Relaxed structures: Cu3As

A uniaxial stress strained Cu3As along [001]. Positive strain is tensile. The atoms and the rest of the lattice relaxed, so that the only stress is the imposed one.

Cu3As (I-43d), relaxed in LDA (VASP):
{"group": "I-43d", "cell": {"a": 9.417}, "sites": [["As", "16c", 0.0317, 0.4683, 0.5317], ["Cu", "48e", 0.0292, 0.3822, 0.1862]]}

Cu3As (I-43d), -0.75% uniaxial strain along [001], relaxed in LDA (VASP):
{"group": "I-42d", "cell": {"a": 9.444, "c": 9.346}, "sites": [["As", "16e", 0.0317, 0.7182, 0.4063], ["Cu", "16e", 0.0294, 0.6319, 0.062], ["Cu", "16e", 0.0639, 0.6176, 0.654], ["Cu", "16e", 0.1861, 0.2212, 0.9928]]}

Cu3As (I-43d), -1.5% uniaxial strain along [001], relaxed in LDA (VASP):
{"group": "I-42d", "cell": {"a": 9.471, "c": 9.276}, "sites": [["As", "16e", 0.0318, 0.7181, 0.4059], ["Cu", "16e", 0.0297, 0.6315, 0.0629], ["Cu", "16e", 0.064, 0.6173, 0.6539], ["Cu", "16e", 0.186, 0.2217, 0.9928]]}

Cu3As (I-43d), -2.25% uniaxial strain along [001], relaxed in LDA (VASP):
{"group": "I-42d", "cell": {"a": 9.499, "c": 9.205}, "sites": [["As", "16e", 0.0318, 0.718, 0.9054], ["Cu", "16e", 0.0299, 0.6312, 0.5638], ["Cu", "16e", 0.0641, 0.6171, 0.1538], ["Cu", "16e", 0.1858, 0.2221, 0.4927]]}

Cu3As (I-43d), -2.25% uniaxial strain along [001], other dimensions held, relaxed in LDA (VASP):
{"group": "I-42d", "cell": {"a": 9.417, "c": 9.205}, "sites": [["As", "16e", 0.0307, 0.7192, 0.4046], ["Cu", "16e", 0.0288, 0.631, 0.0652], ["Cu", "16e", 0.0621, 0.6177, 0.6529], ["Cu", "16e", 0.1879, 0.2228, 0.9932]]}
